Crystal record: CdNi7O8 (Amm2)

The starting structure is that of MgZn7O8 (P3m1), with Zn replaced by Ni, and Mg replaced by Cd.

Method
VASP relaxed the atoms and the lattice in PBE+U, with PBE PAW potentials (O, Ni_pv, Cd), a 520 eV cutoff, Gaussian smearing of 0.05 eV, U = 6.2 eV on Ni d and 4×4×5 k-points along the computed cell's own vectors. r2SCAN was run once at that geometry, with no U, from the same starting spins. The spins are collinear and spin–orbit coupling is left out, so no moment has an orbital part. An atom's moment is the part within a sphere round it, so the atoms' moments needn't add up to the cell's. In a test, such moments on V to Ni lay typically 0.2 to 0.4 μB from measured ordered moments. In a test, a search of spin orders like the one below ended with antiparallel spins for three in four known antiferromagnets, and with parallel ones for seven in eight ferromagnets.

Computing times, on virtual CPUs of a shared server
Method | k-points | Work | Runs | Total CPU time
PBE+U (VASP) | 4×4×5 | 1 cell of 16 atoms, relaxed | 20 | 16 h
r2SCAN (VASP) | 4×4×5 | 1 cell of 16 atoms, fixed geometry | 1 | 59 min
A total includes any relaxation, mostly from another method's geometry, and further runs for band edges, spin states, other properties or references, whose cells and meshes can differ.

A machine-learned potential finds that the relaxed structure, once disturbed, distorts and gains about 106 meV per atom or more. The atoms moved far, or the cell changed much in shape, as it relaxed. So its bonds may not be those of the starting structure. The PBE+U formation energy is against the pure elements, each relaxed by the same method but with no U on Ni. It includes the fitted corrections of Wang et al. (2021) that the Materials Project uses: −0.687 eV for each O and −2.541 eV for each Ni. In a test on known compounds, such values lay typically 0.05 eV per atom from measured enthalpies, and over 0.18 in one case of ten. It doesn't show whether the crystal is stable against other compounds.

Results
Property | Method and value
Net spin moment of the 16-atom cell | PBE+U gives 2.00 μB, r2SCAN gives 2.00 μB
Formation energy | PBE+U gives −1.082 eV/atom
Volume | PBE+U gives 11.82 Å³ per atom

In PBE+U the state given has antiparallel spins that don't cancel, and a gap at the computed k-points. Its spins started with sizes of 3 μB on Ni. The crystal was first relaxed from a start with parallel spins, and two other patterns of signs were then tried at that geometry. The lower lay 160 meV per atom of Ni below the first state, so it was relaxed in its turn and is the one given. The first had parallel spins, with a net moment of 14.00 μB for this cell. An order that wasn't tried may lie lower. The relaxation kept the symmetry of the atoms and their starting spins. Any distortions of under 0.02 Å were then averaged out. The crystal started in the space group P3m1 and ended in Amm2. That change may belong to this one state at 0 K, and need not be seen in a sample.

Structure
The crystal is orthorhombic, Amm2 (No. 38), with a = 4.277 Å, b = 6.944 Å, c = 12.739 Å. These and the sites are of the conventional cell, and the computed one has 16 atoms.

Element | Site | Position | Spin moment in PBE+U (μB) | Spin moment in r2SCAN (μB)
O | 2b | 1/2, 0, 0.0143 | 0.07 | 0.13
O | 2a | 0, 0, 0.6553 | −0.08 | −0.12
O | 4e | 1/2, 0.2662, 0.2506 | −0.03 | −0.04
O | 2b | 1/2, 0, 0.4963 | 0.09 | 0.18
O | 4d | 0, 0.2350, 0.4059 | 0.06 | 0.09
O | 2a | 0, 0, 0.1892 | −0.02 | −0.05
Ni | 2a | 0, 0, 0.4959 | 1.78 | 1.64
Ni | 4e | 1/2, 0.2494, 0.4105 | 1.80 | 1.68
Ni | 4d | 0, 0.2637, 0.2504 | −1.79 | −1.66
Ni | 2b | 1/2, 0, 0.1808 | 1.80 | 1.66
Ni | 2b | 1/2, 0, 0.6551 | −1.78 | −1.62
Cd | 2a | 0, 0, 0.0115 | −0.01 | −0.01